Relaxed structures: YNbO4

The amount of N in YNbO4 was varied, by putting it in place of one O atom (4-fold site) in cells of 24 and 12 atoms. In each cell the atoms and the lattice relaxed.

N substituting for O (4-fold site) in YNbO4 (C2/c), 6.25% N, spin-polarized, relaxed in PBE (VASP):
24
Lattice="0.1893 -5.5603 3.8189 0.1641 5.5775 3.8449 -7.1112 0.0163 -0.0593" pbc="T T T"
O -2.537 -0.326 0.799
Nb -4.422 1.247 0.862
O -6.41 -0.393 1.051
O -4.631 -2.379 2.498
O -1.121 3.265 2.548
N -4.205 0.323 2.582
Nb -6.022 -1.168 2.761
Y -6.108 4.163 2.818
Y -2.479 -1.451 2.884
O -0.925 0.406 3.055
O -3.97 3.271 3.215
O -0.365 -2.299 3.262
O -2.759 -3.2 4.395
O -6.326 2.358 4.399
O -5.854 -0.315 4.515
Y -0.684 -4.113 4.785
Nb -0.646 1.201 4.777
Y -4.19 1.455 4.753
O -2.586 -0.362 4.962
O -5.676 -3.23 5.144
O -2.076 2.343 5.143
O -0.455 0.377 6.527
Nb -2.357 -1.148 6.695
O -4.291 0.377 6.822

N substituting for O (4-fold site) in YNbO4 (C2/c), 12.5% N, spin-polarized, relaxed in PBE (VASP):
12
Lattice="-3.3442 0.0225 3.8159 3.7436 0.0069 3.92 3.5319 5.5589 0.0738" pbc="T T T"
O 4.271 5.144 1.195
O 1.294 2.304 1.413
Nb 4.61 4.433 2.944
O -0.872 0.375 3.034
Y 1.082 4.107 2.953
O 3.193 3.265 3.373
O 0.824 2.362 4.485
Nb -0.619 1.216 4.761
O 4.717 5.25 4.774
Y 2.915 1.457 4.893
N -0.49 0.366 6.544
O 2.662 3.251 6.49
